Relaxed structures: AgIn2Sn2

Hydrostatic pressure was applied to AgIn2Sn2. The atoms and the lattice relaxed at each pressure.

AgIn2Sn2 (Fmm2), unstable to distortion according to a learned potential, relaxed in TPSS (VASP):
{"group": "Fmm2", "cell": {"a": 3.587, "b": 5.334, "c": 25.625}, "sites": [["Ag", "4a", 0, 0, 0.8012], ["In", "4a", 0, 0, 0.3902], ["In", "4a", 0, 0, 0.6029], ["Sn", "4a", 0, 0, 0.2112], ["Sn", "4a", 0, 0, 0.9944]]}

AgIn2Sn2 (Fmm2), at 1 GPa, relaxed in PBEsol (VASP):
{"group": "Fmm2", "cell": {"a": 3.536, "b": 5.281, "c": 25.27}, "sites": [["Ag", "4a", 0, 0, 0.8015], ["In", "4a", 0, 0, 0.3899], ["In", "4a", 0, 0, 0.603], ["Sn", "4a", 0, 0, 0.2112], ["Sn", "4a", 0, 0, 0.9944]]}

AgIn2Sn2 (Fmm2), at 2 GPa, relaxed in PBEsol (VASP):
{"group": "Fmm2", "cell": {"a": 3.521, "b": 5.247, "c": 25.137}, "sites": [["Ag", "4a", 0, 0, 0.8015], ["In", "4a", 0, 0, 0.3901], ["In", "4a", 0, 0, 0.6029], ["Sn", "4a", 0, 0, 0.2109], ["Sn", "4a", 0, 0, 0.9946]]}

AgIn2Sn2 (Fmm2), at 4 GPa, relaxed in PBEsol (VASP):
{"group": "Fmm2", "cell": {"a": 3.494, "b": 5.189, "c": 24.903}, "sites": [["Ag", "4a", 0, 0, 0.8015], ["In", "4a", 0, 0, 0.3904], ["In", "4a", 0, 0, 0.6029], ["Sn", "4a", 0, 0, 0.2103], ["Sn", "4a", 0, 0, 0.9949]]}

AgIn2Sn2 (Fmm2), at 4 GPa, relaxed in TPSS (VASP):
{"group": "Fmm2", "cell": {"a": 3.536, "b": 5.195, "c": 25.033}, "sites": [["Ag", "4a", 0, 0, 0.8012], ["In", "4a", 0, 0, 0.3908], ["In", "4a", 0, 0, 0.6028], ["Sn", "4a", 0, 0, 0.21], ["Sn", "4a", 0, 0, 0.9952]]}
